Relaxed structures: BaSb2

In BaSb2, every Sb atom was replaced by P, As or Bi. Each began in the structure of BaSb2, and the atoms and the lattice relaxed within its symmetry.

BaSb2 (P6/mmm), unstable to distortion according to a learned potential, relaxed in PBE (Quantum ESPRESSO):
{"group": "P6/mmm", "cell": {"a": 5.195, "c": 4.702}, "sites": [["Ba", "1a", 0, 0, 0], ["Sb", "2d", "1/3", "2/3", 0.5]]}

BaP2 (P6/mmm), unstable to distortion according to a learned potential, relaxed in PBE (Quantum ESPRESSO):
{"group": "P6/mmm", "cell": {"a": 4.305, "c": 4.634}, "sites": [["Ba", "1a", 0, 0, 0], ["P", "2d", "1/3", "2/3", 0.5]]}

BaAs2 (P6/mmm), unstable to distortion according to a learned potential, relaxed in PBE (Quantum ESPRESSO):
{"group": "P6/mmm", "cell": {"a": 4.631, "c": 4.647}, "sites": [["As", "2d", "1/3", "2/3", 0.5], ["Ba", "1a", 0, 0, 0]]}

BaBi2 (P6/mmm), held on the lattice of BaSb2, relaxed in PBE (Quantum ESPRESSO):
{"group": "P6/mmm", "cell": {"a": 5.195, "c": 4.702}, "sites": [["Ba", "1a", 0, 0, 0], ["Bi", "2d", "1/3", "2/3", 0.5]]}
